Relaxed structures: CdO

A uniaxial stress strained CdO along [001]. Positive strain is tensile. The atoms and the rest of the lattice relaxed, so that the only stress is the imposed one.

CdO (Fm-3m), relaxed in optB88-vdW (VASP):
{"group": "Fm-3m", "cell": {"a": 4.759}, "sites": [["Cd", "4a", 0, 0, 0], ["O", "4b", 0, 0, 0.5]]}

CdO (Fm-3m), relaxed in SCAN (VASP):
{"group": "Fm-3m", "cell": {"a": 4.717}, "sites": [["Cd", "4a", 0, 0, 0], ["O", "4b", 0, 0, 0.5]]}

CdO (Fm-3m), relaxed in HSE06 (VASP):
{"group": "Fm-3m", "cell": {"a": 4.722}, "sites": [["Cd", "4a", 0, 0, 0], ["O", "4b", 0, 0, 0.5]]}

CdO (Fm-3m), -1.5% uniaxial strain along [001], relaxed in r2SCAN (our DFT code):
{"group": "I4/mmm", "cell": {"a": 3.345, "c": 4.635}, "sites": [["Cd", "2a", 0, 0, 0], ["O", "2b", 0, 0, 0.5]]}

CdO (Fm-3m), -1.5% uniaxial strain along [001], relaxed in PBEsol (our DFT code):
{"group": "I4/mmm", "cell": {"a": 3.335, "c": 4.62}, "sites": [["Cd", "2a", 0, 0, 0], ["O", "2b", 0, 0, 0.5]]}

CdO (Fm-3m), -1.5% uniaxial strain along [001], relaxed in optB88-vdW (VASP):
{"group": "I4/mmm", "cell": {"a": 3.384, "c": 4.688}, "sites": [["Cd", "2a", 0, 0, 0], ["O", "2b", 0, 0, 0.5]]}

CdO (Fm-3m), -1.5% uniaxial strain along [001], relaxed in vdW-DF3-opt2 (Quantum ESPRESSO):
{"group": "I4/mmm", "cell": {"a": 3.367, "c": 4.666}, "sites": [["Cd", "2a", 0, 0, 0], ["O", "2b", 0, 0, 0.5]]}

CdO (Fm-3m), -1.5% uniaxial strain along [001], relaxed in SCAN (VASP):
{"group": "I4/mmm", "cell": {"a": 3.353, "c": 4.646}, "sites": [["Cd", "2a", 0, 0, 0], ["O", "2b", 0, 0, 0.5]]}

CdO (Fm-3m), -1.5% uniaxial strain along [001], relaxed in HSE06 (VASP):
{"group": "I4/mmm", "cell": {"a": 3.357, "c": 4.651}, "sites": [["Cd", "2a", 0, 0, 0], ["O", "2b", 0, 0, 0.5]]}

CdO (Fm-3m), -1.5% uniaxial strain along [001], relaxed in LDA (SIESTA):
{"group": "I4/mmm", "cell": {"a": 3.304, "c": 4.58}, "sites": [["Cd", "2a", 0, 0, 0], ["O", "2b", 0, 0, 0.5]]}

CdO (Fm-3m), -3% uniaxial strain along [001], relaxed in r2SCAN (our DFT code):
{"group": "I4/mmm", "cell": {"a": 3.365, "c": 4.565}, "sites": [["Cd", "2a", 0, 0, 0], ["O", "2b", 0, 0, 0.5]]}

CdO (Fm-3m), -3% uniaxial strain along [001], relaxed in PBEsol (our DFT code):
{"group": "I4/mmm", "cell": {"a": 3.355, "c": 4.55}, "sites": [["Cd", "2a", 0, 0, 0], ["O", "2b", 0, 0, 0.5]]}

CdO (Fm-3m), -3% uniaxial strain along [001], relaxed in optB88-vdW (VASP):
{"group": "I4/mmm", "cell": {"a": 3.403, "c": 4.617}, "sites": [["Cd", "2a", 0, 0, 0], ["O", "2b", 0, 0, 0.5]]}

CdO (Fm-3m), -3% uniaxial strain along [001], relaxed in vdW-DF3-opt2 (Quantum ESPRESSO):
{"group": "I4/mmm", "cell": {"a": 3.387, "c": 4.595}, "sites": [["Cd", "2a", 0, 0, 0], ["O", "2b", 0, 0, 0.5]]}

CdO (Fm-3m), -3% uniaxial strain along [001], relaxed in SCAN (VASP):
{"group": "I4/mmm", "cell": {"a": 3.372, "c": 4.575}, "sites": [["Cd", "2a", 0, 0, 0], ["O", "2b", 0, 0, 0.5]]}

CdO (Fm-3m), -3% uniaxial strain along [001], relaxed in HSE06 (VASP):
{"group": "I4/mmm", "cell": {"a": 3.377, "c": 4.58}, "sites": [["Cd", "2a", 0, 0, 0], ["O", "2b", 0, 0, 0.5]]}

CdO (Fm-3m), -3% uniaxial strain along [001], relaxed in LDA (SIESTA):
{"group": "I4/mmm", "cell": {"a": 3.322, "c": 4.511}, "sites": [["Cd", "2a", 0, 0, 0], ["O", "2b", 0, 0, 0.5]]}

CdO (Fm-3m), -4.5% uniaxial strain along [001], relaxed in r2SCAN (our DFT code):
{"group": "I4/mmm", "cell": {"a": 3.387, "c": 4.494}, "sites": [["Cd", "2a", 0, 0, 0], ["O", "2b", 0, 0, 0.5]]}

CdO (Fm-3m), -4.5% uniaxial strain along [001], relaxed in PBEsol (our DFT code):
{"group": "I4/mmm", "cell": {"a": 3.377, "c": 4.479}, "sites": [["Cd", "2a", 0, 0, 0], ["O", "2b", 0, 0, 0.5]]}

CdO (Fm-3m), -4.5% uniaxial strain along [001], relaxed in optB88-vdW (VASP):
{"group": "I4/mmm", "cell": {"a": 3.425, "c": 4.545}, "sites": [["Cd", "2a", 0, 0, 0], ["O", "2b", 0, 0, 0.5]]}

CdO (Fm-3m), -4.5% uniaxial strain along [001], relaxed in vdW-DF3-opt2 (Quantum ESPRESSO):
{"group": "I4/mmm", "cell": {"a": 3.409, "c": 4.523}, "sites": [["Cd", "2a", 0, 0, 0], ["O", "2b", 0, 0, 0.5]]}

CdO (Fm-3m), -4.5% uniaxial strain along [001], relaxed in SCAN (VASP):
{"group": "I4/mmm", "cell": {"a": 3.394, "c": 4.504}, "sites": [["Cd", "2a", 0, 0, 0], ["O", "2b", 0, 0, 0.5]]}

CdO (Fm-3m), -4.5% uniaxial strain along [001], relaxed in HSE06 (VASP):
{"group": "I4/mmm", "cell": {"a": 3.4, "c": 4.51}, "sites": [["Cd", "2a", 0, 0, 0], ["O", "2b", 0, 0, 0.5]]}

CdO (Fm-3m), -4.5% uniaxial strain along [001], relaxed in LDA (SIESTA):
{"group": "I4/mmm", "cell": {"a": 3.341, "c": 4.441}, "sites": [["Cd", "2a", 0, 0, 0], ["O", "2b", 0, 0, 0.5]]}

CdO (Fm-3m), -4.5% uniaxial strain along [001], other dimensions held, relaxed in r2SCAN (our DFT code):
{"group": "I4/mmm", "cell": {"a": 3.328, "c": 4.494}, "sites": [["Cd", "2a", 0, 0, 0], ["O", "2b", 0, 0, 0.5]]}

CdO (Fm-3m), -4.5% uniaxial strain along [001], other dimensions held, relaxed in PBEsol (our DFT code):
{"group": "I4/mmm", "cell": {"a": 3.317, "c": 4.479}, "sites": [["Cd", "2a", 0, 0, 0], ["O", "2b", 0, 0, 0.5]]}

CdO (Fm-3m), -4.5% uniaxial strain along [001], other dimensions held, relaxed in optB88-vdW (VASP):
{"group": "I4/mmm", "cell": {"a": 3.365, "c": 4.545}, "sites": [["Cd", "2a", 0, 0, 0], ["O", "2b", 0, 0, 0.5]]}

CdO (Fm-3m), -4.5% uniaxial strain along [001], other dimensions held, relaxed in vdW-DF3-opt2 (Quantum ESPRESSO):
{"group": "I4/mmm", "cell": {"a": 3.349, "c": 4.523}, "sites": [["Cd", "2a", 0, 0, 0], ["O", "2b", 0, 0, 0.5]]}

CdO (Fm-3m), -4.5% uniaxial strain along [001], other dimensions held, relaxed in SCAN (VASP):
{"group": "I4/mmm", "cell": {"a": 3.335, "c": 4.504}, "sites": [["Cd", "2a", 0, 0, 0], ["O", "2b", 0, 0, 0.5]]}

CdO (Fm-3m), -4.5% uniaxial strain along [001], other dimensions held, relaxed in HSE06 (VASP):
{"group": "I4/mmm", "cell": {"a": 3.339, "c": 4.51}, "sites": [["Cd", "2a", 0, 0, 0], ["O", "2b", 0, 0, 0.5]]}

CdO (Fm-3m), -4.5% uniaxial strain along [001], other dimensions held, relaxed in LDA (SIESTA):
{"group": "I4/mmm", "cell": {"a": 3.288, "c": 4.441}, "sites": [["Cd", "2a", 0, 0, 0], ["O", "2b", 0, 0, 0.5]]}
